Tetragonal USnO4 from first principles

USnO4 was modelled from USiO4 (I41/amd) by replacing Si by Sn.

How was it computed?
Structure relaxed by PBEsol in our DFT code. Also run on that structure: the hybrid HSE06 (our DFT code).

Computing times, on virtual CPUs of a shared Intel Xeon server
Method | k-points | One run
PBEsol (our DFT code) | 7×7×7 | 91 s on 2 CPUs
r2SCAN (VASP) | 7×7×7 | not given
HSE06 (our DFT code) | 7×7×7 | 5.7 min on 16 CPUs
One run is the wall time to compute the 12-atom cell from scratch, at fixed geometry with those k-points, plus any analysis of its bands, orbitals and charges, which differs between methods.

The cell's proportions changed by 33% as it relaxed. A machine-learned potential finds that this structure, once disturbed, distorts and gains at least 142 meV per atom. Spin-orbit coupling is strong in a 5f shell, and a method leaves it out unless its name or settings say otherwise. Spin-orbit coupling splits 5f bands by about 1 eV, so the gaps, masses and densities of states of a method without it are rough. PBEsol: Without a Hubbard U, the 5f levels lie too near the Fermi level, and PBEsol's volumes for magnetic 5f compounds are typically 4 to 5% below the measured ones. HSE06: A partly filled 5f shell can settle in one of several states, which need not be the lowest, nor the same in every cell.

Where are the atoms?
The crystal is tetragonal (I41/amd). Its primitive cell in fractional coordinates:
a, b, c = 6.194, 6.194, 6.194 Å; α, β, γ = 114.61°, 114.61°, 99.61°
O 0.1741 0.4744 0.6997
O 0.2244 0.0247 0.8003
O 0.2244 0.4241 0.1997
O 0.7747 0.4744 0.3003
O 0.5256 0.8259 0.3003
O 0.9753 0.7756 0.1997
O 0.5759 0.7756 0.8003
O 0.5256 0.2253 0.6997
Sn 0.75 0.25 0.5
Sn 0 0 0
U 0.25 0.75 0.5
U 0.5 0.5 0

What does the calculation predict?
Band gap (eV): PBEsol gives 0.20, HSE06 gives 1.11
Formation energy (eV/atom): PBEsol gives −2.290
Volume per atom (Å³): PBEsol gives 14.92
Harmonic-mean hole mass (m_e): HSE06 gives 0.56

The PBEsol gap is so narrow that the bands may be crossed or inverted.

What is known of its stability?
At 0 K, PBEsol finds it unstable, with imaginary vibration at the zone centre (down to 87i cm⁻¹).